Relaxed structures: AlB3P2As2

In AlB3P2As2, one As atom in 8 (3-fold site) was replaced by Ge or Se. All runs used one cell of 32 atoms, in which the atoms and the lattice relaxed.

Ge substituting for As (3-fold site) in AlB3P2As2 (R3m), 1 in 8, relaxed in LDA (GPAW):
{"group": "R3m", "cell": {"a": 6.764, "c": 34.45}, "sites": [["Al", "3a", 0, 0, 0.7524], ["Al", "9b", 0.1678, 0.3356, 0.0844], ["As", "3a", 0, 0, 0.3085], ["As", "9b", 0.0026, 0.5013, 0.8221], ["As", "9b", 0.1667, 0.3335, 0.6418], ["B", "3a", 0, 0, 0.2492], ["B", "3a", 0, 0, 0.508], ["B", "3a", 0, 0, 0.9956], ["B", "9b", 0.0005, 0.5003, 0.9953], ["B", "9b", 0.1668, 0.3336, 0.8415], ["B", "9b", 0.167, 0.334, 0.5819], ["Ge", "3a", 0, 0, 0.8228], ["P", "3a", 0, 0, 0.0518], ["P", "3a", 0, 0, 0.5644], ["P", "9b", 0.1674, 0.3349, 0.8976], ["P", "9b", 0.1682, 0.3365, 0.3845]]}

Se substituting for As (3-fold site) in AlB3P2As2 (R3m), 1 in 8, relaxed in LDA (GPAW):
{"group": "R3m", "cell": {"a": 6.816, "c": 34.266}, "sites": [["Al", "3a", 0, 0, 0.2522], ["Al", "9b", 0.1674, 0.3348, 0.5837], ["As", "3a", 0, 0, 0.6908], ["As", "9b", 0.0016, 0.5008, 0.1789], ["As", "9b", 0.1667, 0.3333, 0.0241], ["B", "3a", 0, 0, 0.0046], ["B", "3a", 0, 0, 0.4916], ["B", "3a", 0, 0, 0.7513], ["B", "9b", 0.0003, 0.5001, 0.0046], ["B", "9b", 0.011, 0.5055, 0.4911], ["B", "9b", 0.1667, 0.3334, 0.0844], ["P", "3a", 0, 0, 0.4351], ["P", "3a", 0, 0, 0.9479], ["P", "9b", 0.1669, 0.3338, 0.768], ["P", "9b", 0.1681, 0.3362, 0.281], ["Se", "3a", 0, 0, 0.1789]]}
